Relaxed structures: MnPt2Al

The outermost plane of Al on both faces of a (110) film of MnPt2Al was replaced by Zn, Ga or In. The film has 24 atoms in its cell. They relaxed, at the in-plane lattice that an earlier step gave it.

A (110) film of MnPt2Al, about 12 Å thick, spin-polarized, not the ground state, relaxed in PBEsol:
24
Lattice="7.0436 0 0 0 4.0247 0 0 0 23.0617" pbc="T T F"
Al 3.522 0 6.238
Mn 0 0 6.429
Pt 1.979 2.012 6.585
Pt 5.065 2.012 6.585
Mn 0 2.012 8.431
Pt 1.812 0 8.535
Pt 5.232 0 8.535
Al 3.522 2.012 8.511
Mn 0 0 10.513
Al 3.522 0 10.506
Pt 1.853 2.012 10.53
Pt 5.19 2.012 10.53
Pt 1.853 0 12.532
Pt 5.19 0 12.532
Mn 0 2.012 12.549
Al 3.522 2.012 12.556
Pt 1.812 2.012 14.527
Pt 5.232 2.012 14.527
Mn 0 0 14.631
Al 3.522 0 14.551
Pt 1.979 0 16.477
Pt 5.065 0 16.477
Mn 0 2.012 16.633
Al 3.522 2.012 16.823

A (110) film of MnPt2Al, about 12 Å thick, spin-polarized, not the ground state, relaxed in r2SCAN:
24
Lattice="7.0436 0 0 0 4.0247 0 0 0 23.0617" pbc="T T F"
Al 3.522 0 6.151
Mn 0 0 6.317
Pt 2.008 2.012 6.494
Pt 5.036 2.012 6.494
Mn 0 2.012 8.377
Pt 1.859 0 8.486
Pt 5.185 0 8.486
Al 3.522 2.012 8.456
Mn 0 0 10.489
Al 3.522 0 10.49
Pt 1.888 2.012 10.517
Pt 5.155 2.012 10.517
Pt 1.888 0 12.545
Pt 5.155 0 12.545
Mn 0 2.012 12.573
Al 3.522 2.012 12.572
Al 3.522 0 14.606
Pt 1.859 2.012 14.576
Pt 5.185 2.012 14.576
Mn 0 0 14.685
Pt 2.008 0 16.568
Pt 5.036 0 16.568
Mn 0 2.012 16.745
Al 3.522 2.012 16.911

A (110) film of MnPt2Al, about 12 Å thick, with Zn for the outermost Al, spin-polarized, relaxed in PBEsol:
24
Lattice="7.0436 0 0 0 4.0247 0 0 0 23.5836" pbc="T T F"
Zn 3.522 0 6.467
Mn 0 0 6.712
Pt 1.872 2.012 6.886
Pt 5.171 2.012 6.886
Mn 0 2.012 8.742
Al 3.522 2.012 8.721
Pt 1.805 0 8.808
Pt 5.238 0 8.808
Mn 0 0 10.788
Al 3.522 0 10.751
Pt 1.872 2.012 10.793
Pt 5.171 2.012 10.793
Pt 1.872 0 12.79
Pt 5.171 0 12.79
Mn 0 2.012 12.796
Al 3.522 2.012 12.833
Mn 0 0 14.841
Pt 1.805 2.012 14.775
Pt 5.238 2.012 14.775
Al 3.522 0 14.863
Pt 1.872 0 16.698
Pt 5.171 0 16.698
Mn 0 2.012 16.871
Zn 3.522 2.012 17.117

A (110) film of MnPt2Al, about 12 Å thick, with Zn for the outermost Al, spin-polarized, relaxed in r2SCAN:
24
Lattice="7.0436 0 0 0 4.0247 0 0 0 23.5836" pbc="T T F"
Zn 3.522 0 6.29
Mn 0 0 6.608
Pt 1.949 2.012 6.79
Pt 5.094 2.012 6.79
Mn 0 2.012 8.664
Al 3.522 2.012 8.69
Pt 1.836 0 8.754
Pt 5.208 0 8.754
Al 3.522 0 10.734
Mn 0 0 10.762
Pt 1.905 2.012 10.778
Pt 5.139 2.012 10.778
Pt 1.905 0 12.806
Pt 5.139 0 12.806
Mn 0 2.012 12.822
Al 3.522 2.012 12.849
Pt 1.836 2.012 14.829
Pt 5.208 2.012 14.829
Mn 0 0 14.92
Al 3.522 0 14.893
Pt 1.949 0 16.794
Pt 5.094 0 16.794
Mn 0 2.012 16.976
Zn 3.522 2.012 17.294

A (110) film of MnPt2Al, about 12 Å thick, with Ga for the outermost Al, spin-polarized, relaxed in PBEsol:
24
Lattice="7.0436 0 0 0 4.0247 0 0 0 23.5836" pbc="T T F"
Ga 3.522 0 6.371
Mn 0 0 6.705
Pt 1.981 2.012 6.857
Pt 5.062 2.012 6.857
Mn 0 2.012 8.692
Pt 1.804 0 8.801
Pt 5.24 0 8.801
Al 3.522 2.012 8.776
Mn 0 0 10.775
Al 3.522 0 10.766
Pt 1.854 2.012 10.792
Pt 5.19 2.012 10.792
Pt 1.854 0 12.792
Pt 5.19 0 12.792
Mn 0 2.012 12.809
Al 3.522 2.012 12.818
Al 3.522 0 14.807
Pt 1.804 2.012 14.783
Pt 5.24 2.012 14.783
Mn 0 0 14.892
Pt 1.981 0 16.727
Pt 5.062 0 16.727
Mn 0 2.012 16.879
Ga 3.522 2.012 17.213

A (110) film of MnPt2Al, about 12 Å thick, with Ga for the outermost Al, spin-polarized, relaxed in r2SCAN:
24
Lattice="7.0436 0 0 0 4.0247 0 0 0 23.5836" pbc="T T F"
Ga 3.522 0 6.239
Mn 0 0 6.595
Pt 2.018 2.012 6.766
Pt 5.025 2.012 6.766
Mn 0 2.012 8.634
Al 3.522 2.012 8.727
Pt 1.848 0 8.751
Pt 5.196 0 8.751
Mn 0 0 10.749
Al 3.522 0 10.751
Pt 1.888 2.012 10.778
Pt 5.156 2.012 10.778
Pt 1.888 0 12.806
Pt 5.156 0 12.806
Mn 0 2.012 12.834
Al 3.522 2.012 12.833
Pt 1.848 2.012 14.833
Pt 5.196 2.012 14.833
Al 3.522 0 14.857
Mn 0 0 14.95
Pt 2.018 0 16.817
Pt 5.025 0 16.817
Mn 0 2.012 16.989
Ga 3.522 2.012 17.345

A (110) film of MnPt2Al, about 12 Å thick, with In for the outermost Al, spin-polarized, relaxed in PBEsol:
24
Lattice="7.0436 0 0 0 4.0247 0 0 0 23.5836" pbc="T T F"
In 3.522 0 6.124
Mn 0 0 6.694
Pt 1.826 2.012 6.863
Pt 5.217 2.012 6.863
Al 3.522 2.012 8.693
Pt 1.808 0 8.812
Pt 5.236 0 8.812
Mn 0 2.012 8.762
Al 3.522 0 10.747
Mn 0 0 10.793
Pt 1.877 2.012 10.793
Pt 5.166 2.012 10.793
Pt 1.877 0 12.791
Pt 5.166 0 12.791
Mn 0 2.012 12.791
Al 3.522 2.012 12.837
Mn 0 0 14.821
Pt 1.808 2.012 14.772
Pt 5.236 2.012 14.772
Al 3.522 0 14.89
Pt 1.826 0 16.721
Pt 5.217 0 16.721
Mn 0 2.012 16.889
In 3.522 2.012 17.459

A (110) film of MnPt2Al, about 12 Å thick, with In for the outermost Al, spin-polarized, relaxed in r2SCAN:
24
Lattice="7.0436 0 0 0 4.0247 0 0 0 23.5836" pbc="T T F"
In 3.522 0 5.974
Mn 0 0 6.579
Pt 1.88 2.012 6.778
Pt 5.163 2.012 6.778
Mn 0 2.012 8.691
Al 3.522 2.012 8.66
Pt 1.853 0 8.762
Pt 5.191 0 8.762
Al 3.522 0 10.738
Mn 0 0 10.763
Pt 1.9 2.012 10.778
Pt 5.143 2.012 10.778
Pt 1.9 0 12.805
Pt 5.143 0 12.805
Mn 0 2.012 12.821
Al 3.522 2.012 12.845
Pt 1.853 2.012 14.822
Pt 5.191 2.012 14.822
Mn 0 0 14.892
Al 3.522 0 14.923
Pt 1.88 0 16.805
Pt 5.163 0 16.805
Mn 0 2.012 17.004
In 3.522 2.012 17.609
